Relaxed structures: NbVN2

In NbVN2, a fraction x of the Nb atoms was replaced by Ta. Every composition used one cell of 12 atoms with 3 of these sites, and the atoms and the lattice relaxed.

TaVN2 (P3m1), relaxed in PBEsol (Quantum ESPRESSO):
{"group": "P3m1", "cell": {"a": 3.057, "c": 5.716}, "sites": [["N", "1b", "1/3", "2/3", 0.1641], ["N", "1c", "2/3", "1/3", 0.6169], ["Ta", "1c", "2/3", "1/3", 0.9647], ["V", "1b", "1/3", "2/3", 0.4843]]}
